Crystal record: HfCoAl2 (Cmcm)

The starting structure is a calculated one from the Alexandria database (agm002195098).

Method
Structure relaxed by r2SCAN in our DFT code. Also run on that structure: the hybrid HSE06 (our DFT code). Relaxed separately: PBEsol (our DFT code) and the machine-learned potential MACE-MPA-0.

Computing times, on virtual CPUs of a shared AMD EPYC server
Method | k-points | One run
r2SCAN (our DFT code) | 10×10×6 | 1.7 min on 1 CPU
r2SCAN (VASP) | 10×10×6 | not given
PBEsol (our DFT code) | 10×10×6 | 68 s on 1 CPU
mBEEF (VASP) | 10×10×6 | not given
r2SCAN (our DFT code, second run) | 10×10×6 | 76 s on 1 CPU
HSE06 (our DFT code) | 10×10×6 | 2.7 min on 12 CPUs
HISS (our DFT code) | 10×10×6 | 1.9 min on 12 CPUs
MACE-MPA-0 | n/a | under 1 s on 1 CPU
PBEsol+DMFT (w2dynamics) | 10×10×6 | not given
One run is the wall time to compute the 8-atom cell from scratch, at fixed geometry with those k-points, plus any analysis of its bands, orbitals and charges, which differs between methods. DMFT's k-points and times are for primitive cells, which can have fewer atoms, and one run covers its bands and all the iterations of its loop.

The properties listed below are for a state with no moment on Co. HSE06 tends to make a metal's bands too wide and its moments too large, so a GGA is often nearer to measurement. The density of states is a broadened average over interpolated bands, and can be 20% or more from the value at the Fermi level itself.

Structure
{"space_group": "Cmcm (No. 63)", "abc_angstrom": [3.965, 9.322, 6.602], "angles": [90, 90, 90], "sites": [["Al", "8f", 0, 0.6462, 0.0519], ["Co", "4c", 0, 0.2094, 0.25], ["Hf", "4c", 0, 0.0681, 0.75]]}

Properties
Property | r2SCAN | HSE06 | PBEsol | MACE-MPA-0
Formation energy (eV/atom) | −0.526 | n/a | −0.549 | −0.556
Volume per atom (Å³) | 15.25 | n/a | 15.11 | 15.40
Bulk modulus (GPa) | n/a | n/a | 146 | 145
Density of states at E_F (states/eV per atom) | 0.45 | 0.35 | 0.50 | n/a
Shear modulus (GPa) | n/a | n/a | 78 | 74
Debye temperature from elasticity (K) | n/a | n/a | 418 | 409
Highest phonon at Γ (cm⁻¹) | n/a | n/a | 400 | 374

It has no band gap in r2SCAN, and the states at the Fermi level are mainly Co d and Hf d. It has none in HSE06 or HISS either. Dynamical mean-field theory (PBEsol+DMFT in w2dynamics; U = 7.3 eV and J = 0.88 eV on Co d) describes the paramagnet at 600 K. Such results depend on U and J. The paramagnet is a Fermi liquid. It has a mass enhancement of 1.1 and no large unscreened d moment.

Stability
At 0 K, PBEsol finds no imaginary vibration at the zone centre.